Relaxed structures: Ag2AlF5

Films of Ag2AlF5 were cut with (010) or (100) faces. Each has the bulk's composition, and bare surfaces. Indices refer to the conventional cell of the ordered crystal (Immm). The in-plane lattice was held at the bulk's, and all atoms relaxed.

Ag2AlF5 (Immm), relaxed in HSE06:
{"group": "Immm", "cell": {"a": 3.688, "b": 5.698, "c": 10.403}, "sites": [["Ag", "4i", 0, 0, 0.341], ["Al", "2a", 0, 0, 0], ["F", "2b", 0, 0.5, 0.5], ["F", "8l", 0, 0.2224, 0.1226]]}

The (010) surface of Ag2AlF5 (Immm), 14.0 Å film, relaxed in HSE06:
40
Lattice="10.4061 0 0 0 3.6875 0 0 0 26.7614" pbc="T T F"
F 3.862 1.844 6.596
F 6.544 1.844 6.596
Ag 1.944 1.844 7.737
Al 5.203 1.844 7.727
Ag 8.462 1.844 7.737
F 5.203 0 7.859
F 1.253 0 9.142
F 9.153 0 9.142
F 3.96 1.844 9.108
F 6.447 1.844 9.108
Al 0 0 10.448
F 0 1.844 10.429
Ag 3.646 0 10.564
Ag 6.76 0 10.564
F 1.271 0 11.719
F 9.135 0 11.719
F 3.918 1.844 12.132
F 6.488 1.844 12.132
F 5.203 0 13.381
Ag 1.645 1.844 13.381
Al 5.203 1.844 13.381
Ag 8.761 1.844 13.381
F 3.918 1.844 14.629
F 6.488 1.844 14.629
F 1.271 0 15.042
F 9.135 0 15.042
Ag 3.646 0 16.197
Ag 6.76 0 16.197
Al 0 0 16.313
F 0 1.844 16.332
F 1.253 0 17.62
F 9.153 0 17.62
F 3.96 1.844 17.654
F 6.447 1.844 17.654
F 5.203 0 18.902
Ag 1.944 1.844 19.025
Al 5.203 1.844 19.034
Ag 8.462 1.844 19.025
F 3.862 1.844 20.165
F 6.544 1.844 20.165

The (010) surface of Ag2AlF5 (Immm), 14.0 Å film, relaxed in PBEsol:
40
Lattice="9.8977 0 0 0 3.6971 0 0 0 26.7614" pbc="T T F"
F 3.592 1.849 6.646
F 6.306 1.849 6.646
Ag 1.696 1.849 7.805
Al 4.949 1.849 7.778
Ag 8.202 1.849 7.805
F 4.949 0 7.906
F 1.25 0 9.205
F 8.648 0 9.205
F 3.704 1.849 9.168
F 6.194 1.849 9.168
Al 0 0 10.519
F 0 1.849 10.486
Ag 3.546 0 10.595
Ag 6.352 0 10.595
F 1.271 0 11.79
F 8.627 0 11.79
F 3.657 1.849 12.126
F 6.24 1.849 12.126
F 4.949 0 13.381
Ag 1.443 1.849 13.381
Al 4.949 1.849 13.381
Ag 8.454 1.849 13.381
F 3.657 1.849 14.635
F 6.24 1.849 14.635
F 1.271 0 14.971
F 8.627 0 14.971
Al 0 0 16.242
Ag 3.546 0 16.167
Ag 6.352 0 16.167
F 0 1.849 16.276
F 1.25 0 17.556
F 8.648 0 17.556
F 3.704 1.849 17.593
F 6.194 1.849 17.593
F 4.949 0 18.855
Ag 1.696 1.849 18.956
Al 4.949 1.849 18.983
Ag 8.202 1.849 18.956
F 3.592 1.849 20.115
F 6.306 1.849 20.115

The (010) surface of Ag2AlF5 (Immm), 14.0 Å film, relaxed in r2SCAN:
40
Lattice="9.9301 0 0 0 3.6891 0 0 0 26.7614" pbc="T T F"
F 3.619 1.845 6.62
F 6.311 1.845 6.62
Al 4.965 1.845 7.75
Ag 1.707 1.845 7.779
Ag 8.223 1.845 7.779
F 4.965 0 7.885
F 3.723 1.845 9.13
F 6.207 1.845 9.13
F 1.246 0 9.202
F 8.684 0 9.202
Al 0 0 10.508
F 0 1.845 10.477
Ag 3.537 0 10.578
Ag 6.393 0 10.578
F 1.264 0 11.773
F 8.666 0 11.773
F 3.683 1.845 12.129
F 6.247 1.845 12.129
F 4.965 0 13.381
Ag 1.475 1.845 13.381
Al 4.965 1.845 13.381
Ag 8.455 1.845 13.381
F 3.683 1.845 14.632
F 6.247 1.845 14.632
F 1.264 0 14.989
F 8.666 0 14.989
Ag 3.537 0 16.183
Ag 6.393 0 16.183
Al 0 0 16.253
F 0 1.845 16.284
F 1.246 0 17.559
F 8.684 0 17.559
F 3.723 1.845 17.631
F 6.207 1.845 17.631
F 4.965 0 18.876
Ag 1.707 1.845 18.983
Al 4.965 1.845 19.011
Ag 8.223 1.845 18.983
F 3.619 1.845 20.142
F 6.311 1.845 20.142

The (100) surface of Ag2AlF5 (Immm), 9.2 Å film, relaxed in HSE06:
40
Lattice="10.4061 0 0 0 5.6975 0 0 0 20.394" pbc="T T F"
F 3.959 1.631 6.392
F 6.448 1.631 6.392
F 3.959 4.066 6.392
F 6.448 4.066 6.392
F 0 0 6.558
Ag 1.834 2.849 6.64
Al 5.203 2.849 6.631
Ag 8.572 2.849 6.64
Al 0 0 8.302
Ag 3.527 0 8.25
Ag 6.879 0 8.25
F 1.298 1.28 8.372
F 9.108 1.28 8.372
F 5.203 2.849 8.38
F 1.298 4.417 8.372
F 9.108 4.417 8.372
F 0 0 10.197
F 3.934 1.574 10.197
F 6.472 1.574 10.197
Ag 1.621 2.849 10.197
Al 5.203 2.849 10.197
Ag 8.785 2.849 10.197
F 3.934 4.124 10.197
F 6.472 4.124 10.197
F 1.298 1.28 12.022
F 9.108 1.28 12.022
F 5.203 2.849 12.014
F 1.298 4.417 12.022
F 9.108 4.417 12.022
Al 0 0 12.092
Ag 3.527 0 12.144
Ag 6.879 0 12.144
F 0 0 13.837
Ag 1.834 2.849 13.754
Al 5.203 2.849 13.763
Ag 8.572 2.849 13.754
F 3.959 1.631 14.002
F 6.448 1.631 14.002
F 3.959 4.066 14.002
F 6.448 4.066 14.002

The (100) surface of Ag2AlF5 (Immm), 9.2 Å film, relaxed in PBEsol:
40
Lattice="9.8977 0 0 0 5.6089 0 0 0 20.394" pbc="T T F"
F 3.692 1.583 6.38
F 6.205 1.583 6.38
F 3.692 4.026 6.38
F 6.205 4.026 6.38
F 0 0 6.546
Ag 1.546 2.804 6.623
Al 4.949 2.804 6.619
Ag 8.352 2.804 6.623
Ag 3.513 0 8.242
Ag 6.385 0 8.242
Al 0 0 8.304
F 1.301 1.277 8.374
F 8.597 1.277 8.374
F 4.949 2.804 8.378
F 1.301 4.332 8.374
F 8.597 4.332 8.374
F 0 0 10.197
F 3.682 1.517 10.197
F 6.216 1.517 10.197
Ag 1.435 2.804 10.197
Al 4.949 2.804 10.197
Ag 8.463 2.804 10.197
F 3.682 4.092 10.197
F 6.216 4.092 10.197
F 1.301 1.277 12.02
F 8.597 1.277 12.02
F 4.949 2.804 12.016
F 1.301 4.332 12.02
F 8.597 4.332 12.02
Al 0 0 12.09
Ag 3.513 0 12.152
Ag 6.385 0 12.152
F 0 0 13.848
Ag 1.546 2.804 13.771
Al 4.949 2.804 13.775
Ag 8.352 2.804 13.771
F 3.692 1.583 14.014
F 6.205 1.583 14.014
F 3.692 4.026 14.014
F 6.205 4.026 14.014

The (100) surface of Ag2AlF5 (Immm), 9.2 Å film, relaxed in r2SCAN:
40
Lattice="9.9301 0 0 0 5.6384 0 0 0 20.394" pbc="T T F"
F 3.717 1.602 6.39
F 6.213 1.602 6.39
F 3.717 4.037 6.39
F 6.213 4.037 6.39
F 0 0 6.555
Ag 1.571 2.819 6.624
Al 4.965 2.819 6.627
Ag 8.36 2.819 6.624
Ag 3.497 0 8.248
Ag 6.433 0 8.248
Al 0 0 8.309
F 1.291 1.274 8.375
F 8.639 1.274 8.375
F 4.965 2.819 8.38
F 1.291 4.364 8.375
F 8.639 4.364 8.375
F 0 0 10.197
F 3.704 1.538 10.197
F 6.226 1.538 10.197
Ag 1.462 2.819 10.197
Al 4.965 2.819 10.197
Ag 8.468 2.819 10.197
F 3.704 4.1 10.197
F 6.226 4.1 10.197
F 1.291 1.274 12.019
F 8.639 1.274 12.019
F 4.965 2.819 12.014
F 1.291 4.364 12.019
F 8.639 4.364 12.019
Al 0 0 12.085
Ag 3.497 0 12.146
Ag 6.433 0 12.146
F 0 0 13.839
Ag 1.571 2.819 13.77
Al 4.965 2.819 13.767
Ag 8.36 2.819 13.77
F 3.717 1.602 14.004
F 6.213 1.602 14.004
F 3.717 4.037 14.004
F 6.213 4.037 14.004
